Hexagonal W2CSi from first principles

This crystal was built from Cr2CSi (P63/mmc) by replacing Cr by W.

How was it computed?
GPAW relaxed the cell in PBE, with GPAW's PBE PAW data sets, plane waves to 550 eV, Gaussian smearing of 0.1 eV. A copy was also relaxed with the machine-learned potential PET-OMat-S, r2SCAN (our DFT code) and PBEsol (our DFT code).

Computing times, on virtual CPUs of a shared Intel Xeon (Granite Rapids) server
Method | k-points | One run
PBE (GPAW) | 16×16×3 | not given
PBEsol (our DFT code) | 16×16×3 | 13 s on 1 CPU
r2SCAN (our DFT code) | 16×16×3 | 26 s on 1 CPU
PET-OMat-S | n/a | under 1 s on 1 CPU
One run is the wall time to compute the 8-atom cell from scratch, at fixed geometry with those k-points, plus any analysis of its bands, orbitals and charges, which differs between methods.

The density of states is a broadened average over interpolated bands, and can be 20% or more from the value at the Fermi level itself. The formation energy's elemental references include diamond-cubic C.

What does the calculation predict?
Property | PBE | PET-OMat-S | r2SCAN | PBEsol
Formation energy (eV/atom) | 0.054 | 0.062 | 0.108 | 0.006
Volume per atom (Å³) | 13.01 | 12.94 | 12.84 | 12.68
Bulk modulus (GPa) | n/a | 239 | n/a | n/a
Density of states at E_F (states/eV per atom) | 0.54 | n/a | 0.47 | 0.52

It has no band gap in PBE, and the states at the Fermi level are mainly W d.

What is known of its stability?
At 0 K, PET-OMat-S finds no imaginary vibration in a supercell of 32 atoms. In PBE it is unstable against its elements.

Where are the atoms?
data_W2CSi
_symmetry_space_group_name_H-M 'P63/mmc'
_symmetry_Int_Tables_number 194
_cell_length_a 3.13
_cell_length_b 3.13
_cell_length_c 12.27
_cell_angle_alpha 90
_cell_angle_beta 90
_cell_angle_gamma 120
loop_
_atom_site_label
_atom_site_fract_x
_atom_site_fract_y
_atom_site_fract_z
C1 0 0 0
Si1 0.6667 0.3333 0.25
W1 0.3333 0.6667 0.0939